Relaxed structures: Cs4PtPdC4

In Cs4PtPdC4, every Cs atom was replaced by Na, K or Rb. Each began in the structure of Cs4PtPdC4, and the atoms and the lattice relaxed within its symmetry.

Rb4PtPdC4 (P-3m1), held on the lattice of Cs4PtPdC4, relaxed in PBEsol (VASP):
{"group": "P-3m1", "cell": {"a": 5.589, "c": 10.452}, "sites": [["C", "2c", 0, 0, 0.1896], ["C", "2c", 0, 0, 0.3119], ["Pd", "1a", 0, 0, 0], ["Pt", "1b", 0, 0, 0.5], ["Rb", "2d", "1/3", "2/3", 0.1377], ["Rb", "2d", "1/3", "2/3", 0.6343]]}
